Relaxed structures: Ba2Nb2O7

A uniaxial stress strained Ba2Nb2O7 along [010]. Positive strain is tensile. Indices refer to the conventional cell of the ordered crystal (C2/m). The atoms and the rest of the lattice relaxed, so that the only stress is the imposed one.

Ba2Nb2O7 (C2/m), relaxed in r2SCAN+D3(BJ) (our DFT code):
{"group": "C2/m", "cell": {"a": 8.0, "b": 10.383, "c": 5.435, "beta": 101.05}, "sites": [["Ba", "4g", 0, 0.3003, 0], ["Nb", "4i", 0.2252, 0, 0.4193], ["O", "2c", 0, 0, 0.5], ["O", "4i", 0.1153, 0.5, 0.291], ["O", "8j", 0.2433, 0.1446, 0.2344]]}

Ba2Nb2O7 (C2/m), relaxed in mBEEF (VASP):
{"group": "C2/m", "cell": {"a": 8.048, "b": 10.525, "c": 5.457, "beta": 101.75}, "sites": [["Ba", "4g", 0, 0.3038, 0], ["Nb", "4i", 0.22, 0, 0.4141], ["O", "2c", 0, 0, 0.5], ["O", "4i", 0.1206, 0.5, 0.2981], ["O", "8j", 0.2384, 0.1417, 0.2306]]}

Ba2Nb2O7 (C2/m), -3% uniaxial strain along [010], relaxed in r2SCAN (our DFT code):
{"group": "C2/m", "cell": {"a": 8.061, "b": 10.186, "c": 5.505, "beta": 100.32}, "sites": [["Ba", "4g", 0, 0.2986, 0], ["Nb", "4i", 0.2257, 0, 0.4238], ["O", "2c", 0, 0, 0.5], ["O", "4i", 0.1183, 0.5, 0.2905], ["O", "8j", 0.2455, 0.1464, 0.2391]]}

Ba2Nb2O7 (C2/m), -3% uniaxial strain along [010], relaxed in PBEsol (our DFT code):
{"group": "C2/m", "cell": {"a": 7.949, "b": 10.148, "c": 5.497, "beta": 100.66}, "sites": [["Ba", "4g", 0, 0.3002, 0], ["Nb", "4i", 0.2267, 0, 0.421], ["O", "2c", 0, 0, 0.5], ["O", "4i", 0.1138, 0.5, 0.2924], ["O", "8j", 0.2444, 0.147, 0.2354]]}

Ba2Nb2O7 (C2/m), -3% uniaxial strain along [010], relaxed in mBEEF (VASP):
{"group": "C2/m", "cell": {"a": 8.098, "b": 10.211, "c": 5.515, "beta": 100.72}, "sites": [["Ba", "4g", 0, 0.3005, 0], ["Nb", "4i", 0.222, 0, 0.4213], ["O", "2c", 0, 0, 0.5], ["O", "4i", 0.1227, 0.5, 0.2951], ["O", "8j", 0.2424, 0.1447, 0.2377]]}

Ba2Nb2O7 (C2/m), -3% uniaxial strain along [010], relaxed in LDA (SIESTA):
{"group": "C2/m", "cell": {"a": 7.87, "b": 9.986, "c": 5.441, "beta": 99.98}, "sites": [["Ba", "4g", 0, 0.2959, 0], ["Nb", "4i", 0.2309, 0, 0.4264], ["O", "2c", 0, 0, 0.5], ["O", "4i", 0.1086, 0.5, 0.2864], ["O", "8j", 0.2481, 0.1498, 0.2398]]}

Ba2Nb2O7 (C2/m), -1.5% uniaxial strain along [010], relaxed in r2SCAN (our DFT code):
{"group": "C2/m", "cell": {"a": 8.032, "b": 10.343, "c": 5.48, "beta": 100.87}, "sites": [["Ba", "4g", 0, 0.3006, 0], ["Nb", "4i", 0.2248, 0, 0.4199], ["O", "2c", 0, 0, 0.5], ["O", "4i", 0.1169, 0.5, 0.2926], ["O", "8j", 0.2433, 0.1447, 0.2353]]}

Ba2Nb2O7 (C2/m), -1.5% uniaxial strain along [010], relaxed in PBEsol (our DFT code):
{"group": "C2/m", "cell": {"a": 7.912, "b": 10.305, "c": 5.477, "beta": 101.21}, "sites": [["Ba", "4g", 0, 0.3022, 0], ["Nb", "4i", 0.2259, 0, 0.4171], ["O", "2c", 0, 0, 0.5], ["O", "4i", 0.1122, 0.5, 0.2942], ["O", "8j", 0.2423, 0.1454, 0.2318]]}

Ba2Nb2O7 (C2/m), -1.5% uniaxial strain along [010], relaxed in mBEEF (VASP):
{"group": "C2/m", "cell": {"a": 8.071, "b": 10.369, "c": 5.489, "beta": 101.24}, "sites": [["Ba", "4g", 0, 0.3023, 0], ["Nb", "4i", 0.221, 0, 0.4177], ["O", "2c", 0, 0, 0.5], ["O", "4i", 0.1216, 0.5, 0.2968], ["O", "8j", 0.2404, 0.1431, 0.2342]]}

Ba2Nb2O7 (C2/m), -1.5% uniaxial strain along [010], relaxed in LDA (SIESTA):
{"group": "C2/m", "cell": {"a": 7.823, "b": 10.14, "c": 5.431, "beta": 100.56}, "sites": [["Ba", "4g", 0, 0.2983, 0], ["Nb", "4i", 0.2304, 0, 0.4223], ["O", "2c", 0, 0, 0.5], ["O", "4i", 0.1064, 0.5, 0.289], ["O", "8j", 0.2458, 0.1482, 0.2362]]}

Ba2Nb2O7 (C2/m), +1.5% uniaxial strain along [010], relaxed in r2SCAN (our DFT code):
{"group": "C2/m", "cell": {"a": 7.967, "b": 10.658, "c": 5.426, "beta": 102.02}, "sites": [["Ba", "4g", 0, 0.3041, 0], ["Nb", "4i", 0.223, 0, 0.4121], ["O", "2c", 0, 0, 0.5], ["O", "4i", 0.114, 0.5, 0.2959], ["O", "8j", 0.239, 0.1417, 0.2276]]}

Ba2Nb2O7 (C2/m), +1.5% uniaxial strain along [010], relaxed in PBEsol (our DFT code):
{"group": "C2/m", "cell": {"a": 7.834, "b": 10.619, "c": 5.428, "beta": 102.33}, "sites": [["Ba", "4g", 0, 0.3055, 0], ["Nb", "4i", 0.2246, 0, 0.4096], ["O", "2c", 0, 0, 0.5], ["O", "4i", 0.1088, 0.5, 0.2971], ["O", "8j", 0.238, 0.1424, 0.2246]]}

Ba2Nb2O7 (C2/m), +1.5% uniaxial strain along [010], relaxed in mBEEF (VASP):
{"group": "C2/m", "cell": {"a": 8.02, "b": 10.685, "c": 5.425, "beta": 102.29}, "sites": [["Ba", "4g", 0, 0.3054, 0], ["Nb", "4i", 0.219, 0, 0.4105], ["O", "2c", 0, 0, 0.5], ["O", "4i", 0.1194, 0.5, 0.2993], ["O", "8j", 0.2364, 0.1402, 0.2271]]}

Ba2Nb2O7 (C2/m), +1.5% uniaxial strain along [010], relaxed in LDA (SIESTA):
{"group": "C2/m", "cell": {"a": 7.706, "b": 10.449, "c": 5.414, "beta": 101.76}, "sites": [["Ba", "4g", 0, 0.3025, 0], ["Nb", "4i", 0.23, 0, 0.4143], ["O", "2c", 0, 0, 0.5], ["O", "4i", 0.101, 0.5, 0.2933], ["O", "8j", 0.2411, 0.1452, 0.2293]]}

Ba2Nb2O7 (C2/m), +3% uniaxial strain along [010], relaxed in r2SCAN (our DFT code):
{"group": "C2/m", "cell": {"a": 7.931, "b": 10.816, "c": 5.396, "beta": 102.59}, "sites": [["Ba", "4g", 0, 0.3056, 0], ["Nb", "4i", 0.2221, 0, 0.4083], ["O", "2c", 0, 0, 0.5], ["O", "4i", 0.1124, 0.5, 0.2972], ["O", "8j", 0.2369, 0.1403, 0.2239]]}

Ba2Nb2O7 (C2/m), +3% uniaxial strain along [010], relaxed in PBEsol (our DFT code):
{"group": "C2/m", "cell": {"a": 7.791, "b": 10.776, "c": 5.402, "beta": 102.89}, "sites": [["Ba", "4g", 0, 0.3069, 0], ["Nb", "4i", 0.224, 0, 0.406], ["O", "2c", 0, 0, 0.5], ["O", "4i", 0.107, 0.5, 0.298], ["O", "8j", 0.236, 0.141, 0.2213]]}

Ba2Nb2O7 (C2/m), +3% uniaxial strain along [010], relaxed in r2SCAN+D3(BJ) (our DFT code):
{"group": "C2/m", "cell": {"a": 7.93, "b": 10.699, "c": 5.381, "beta": 102.24}, "sites": [["Ba", "4g", 0, 0.3038, 0], ["Nb", "4i", 0.2235, 0, 0.4112], ["O", "2c", 0, 0, 0.5], ["O", "4i", 0.1121, 0.5, 0.2945], ["O", "8j", 0.2388, 0.1416, 0.2264]]}

Ba2Nb2O7 (C2/m), +3% uniaxial strain along [010], relaxed in mBEEF (VASP):
{"group": "C2/m", "cell": {"a": 7.992, "b": 10.843, "c": 5.392, "beta": 102.79}, "sites": [["Ba", "4g", 0, 0.3067, 0], ["Nb", "4i", 0.2182, 0, 0.407], ["O", "2c", 0, 0, 0.5], ["O", "4i", 0.1183, 0.5, 0.3003], ["O", "8j", 0.2346, 0.1389, 0.2236]]}

Ba2Nb2O7 (C2/m), +3% uniaxial strain along [010], relaxed in LDA (SIESTA):
{"group": "C2/m", "cell": {"a": 7.594, "b": 10.603, "c": 5.433, "beta": 102.43}, "sites": [["Ba", "4g", 0, 0.3047, 0], ["Nb", "4i", 0.2312, 0, 0.4102], ["O", "2c", 0, 0, 0.5], ["O", "4i", 0.0957, 0.5, 0.2959], ["O", "8j", 0.2383, 0.1439, 0.2263]]}

Ba2Nb2O7 (C2/m), +3% uniaxial strain along [010], other dimensions held, relaxed in r2SCAN (our DFT code):
{"group": "C2/m", "cell": {"a": 8.001, "b": 10.816, "c": 5.454, "beta": 101.45}, "sites": [["Ba", "4g", 0, 0.306, 0], ["Nb", "4i", 0.2219, 0, 0.4106], ["O", "2c", 0, 0, 0.5], ["O", "4i", 0.117, 0.5, 0.2991], ["O", "8j", 0.2375, 0.1399, 0.2263]]}

Ba2Nb2O7 (C2/m), +3% uniaxial strain along [010], other dimensions held, relaxed in PBEsol (our DFT code):
{"group": "C2/m", "cell": {"a": 7.874, "b": 10.776, "c": 5.454, "beta": 101.77}, "sites": [["Ba", "4g", 0, 0.3073, 0], ["Nb", "4i", 0.2234, 0, 0.4082], ["O", "2c", 0, 0, 0.5], ["O", "4i", 0.1123, 0.5, 0.2999], ["O", "8j", 0.2366, 0.1406, 0.2234]]}

Ba2Nb2O7 (C2/m), +3% uniaxial strain along [010], other dimensions held, relaxed in mBEEF (VASP):
{"group": "C2/m", "cell": {"a": 8.047, "b": 10.843, "c": 5.456, "beta": 101.76}, "sites": [["Ba", "4g", 0, 0.3071, 0], ["Nb", "4i", 0.2182, 0, 0.409], ["O", "2c", 0, 0, 0.5], ["O", "4i", 0.122, 0.5, 0.3025], ["O", "8j", 0.2352, 0.1385, 0.2261]]}

Ba2Nb2O7 (C2/m), +3% uniaxial strain along [010], other dimensions held, relaxed in LDA (SIESTA):
{"group": "C2/m", "cell": {"a": 7.768, "b": 10.603, "c": 5.422, "beta": 101.15}, "sites": [["Ba", "4g", 0, 0.3042, 0], ["Nb", "4i", 0.2281, 0, 0.4123], ["O", "2c", 0, 0, 0.5], ["O", "4i", 0.1057, 0.5, 0.2962], ["O", "8j", 0.2391, 0.1432, 0.2266]]}
